Relaxed structures: FeBiAsS

In FeBiAsS, every Bi atom was replaced by Y, In or Sb. Each began in the structure of FeBiAsS, and the atoms and the lattice relaxed within its symmetry.

FeYAsS (P4/nmm), held on the lattice of FeBiAsS, spin-polarized, relaxed in PBE (VASP):
{"group": "P4/nmm", "origin": 2, "cell": {"a": 4.516, "c": 8.409}, "sites": [["As", "2c", 0.25, 0.25, 0.3956], ["Fe", "2b", 0.25, 0.75, 0.5], ["S", "2a", 0.25, 0.75, 0], ["Y", "2c", 0.25, 0.25, 0.8253]]}
